Relaxed structures: RuCoNiSi6

Hydrostatic pressure was applied to RuCoNiSi6. The atoms and the lattice relaxed at each pressure.

RuCoNiSi6 (I4mm), unstable to distortion according to a learned potential, relaxed in r2SCAN (VASP):
{"group": "I4mm", "cell": {"a": 3.773, "c": 16.892}, "sites": [["Co", "2a", 0, 0, 0.6613], ["Ni", "2a", 0, 0, 0.0049], ["Ru", "2a", 0, 0, 0.3346], ["Si", "4b", 0, 0.5, 0.0849], ["Si", "4b", 0, 0.5, 0.2405], ["Si", "4b", 0, 0.5, 0.4242]]}

RuCoNiSi6 (I4mm), unstable to distortion according to a learned potential, relaxed in PBEsol (Quantum ESPRESSO):
{"group": "I4mm", "cell": {"a": 3.781, "c": 16.801}, "sites": [["Co", "2a", 0, 0, 0.6615], ["Ni", "2a", 0, 0, 0.0048], ["Ru", "2a", 0, 0, 0.3344], ["Si", "4b", 0, 0.5, 0.085], ["Si", "4b", 0, 0.5, 0.2411], ["Si", "4b", 0, 0.5, 0.4236]]}

RuCoNiSi6 (I4mm), at 1.5 GPa, relaxed in r2SCAN (VASP):
{"group": "I4mm", "cell": {"a": 3.761, "c": 16.86}, "sites": [["Co", "2a", 0, 0, 0.6613], ["Ni", "2a", 0, 0, 0.0049], ["Ru", "2a", 0, 0, 0.3346], ["Si", "4b", 0, 0.5, 0.0849], ["Si", "4b", 0, 0.5, 0.2405], ["Si", "4b", 0, 0.5, 0.4242]]}

RuCoNiSi6 (I4mm), at 1.5 GPa, relaxed in PBEsol (Quantum ESPRESSO):
{"group": "I4mm", "cell": {"a": 3.768, "c": 16.773}, "sites": [["Co", "2a", 0, 0, 0.6615], ["Ni", "2a", 0, 0, 0.0048], ["Ru", "2a", 0, 0, 0.3343], ["Si", "4b", 0, 0.5, 0.085], ["Si", "4b", 0, 0.5, 0.2411], ["Si", "4b", 0, 0.5, 0.4236]]}

RuCoNiSi6 (I4mm), at 3 GPa, relaxed in r2SCAN (VASP):
{"group": "I4mm", "cell": {"a": 3.751, "c": 16.825}, "sites": [["Co", "2a", 0, 0, 0.6613], ["Ni", "2a", 0, 0, 0.0048], ["Ru", "2a", 0, 0, 0.3346], ["Si", "4b", 0, 0.5, 0.0849], ["Si", "4b", 0, 0.5, 0.2405], ["Si", "4b", 0, 0.5, 0.4243]]}

RuCoNiSi6 (I4mm), at 3 GPa, relaxed in PBEsol (Quantum ESPRESSO):
{"group": "I4mm", "cell": {"a": 3.757, "c": 16.744}, "sites": [["Co", "2a", 0, 0, 0.6615], ["Ni", "2a", 0, 0, 0.0047], ["Ru", "2a", 0, 0, 0.3343], ["Si", "4b", 0, 0.5, 0.085], ["Si", "4b", 0, 0.5, 0.241], ["Si", "4b", 0, 0.5, 0.4237]]}

RuCoNiSi6 (I4mm), at 4.5 GPa, relaxed in r2SCAN (VASP):
{"group": "I4mm", "cell": {"a": 3.741, "c": 16.792}, "sites": [["Co", "2a", 0, 0, 0.6613], ["Ni", "2a", 0, 0, 0.0048], ["Ru", "2a", 0, 0, 0.3345], ["Si", "4b", 0, 0.5, 0.0849], ["Si", "4b", 0, 0.5, 0.2404], ["Si", "4b", 0, 0.5, 0.4243]]}

RuCoNiSi6 (I4mm), at 4.5 GPa, relaxed in PBEsol (Quantum ESPRESSO):
{"group": "I4mm", "cell": {"a": 3.745, "c": 16.715}, "sites": [["Co", "2a", 0, 0, 0.6615], ["Ni", "2a", 0, 0, 0.0047], ["Ru", "2a", 0, 0, 0.3343], ["Si", "4b", 0, 0.5, 0.085], ["Si", "4b", 0, 0.5, 0.241], ["Si", "4b", 0, 0.5, 0.4238]]}

RuCoNiSi6 (I4mm), at 6 GPa, relaxed in r2SCAN (VASP):
{"group": "I4mm", "cell": {"a": 3.731, "c": 16.759}, "sites": [["Co", "2a", 0, 0, 0.6613], ["Ni", "2a", 0, 0, 0.0048], ["Ru", "2a", 0, 0, 0.3345], ["Si", "4b", 0, 0.5, 0.0849], ["Si", "4b", 0, 0.5, 0.2404], ["Si", "4b", 0, 0.5, 0.4244]]}
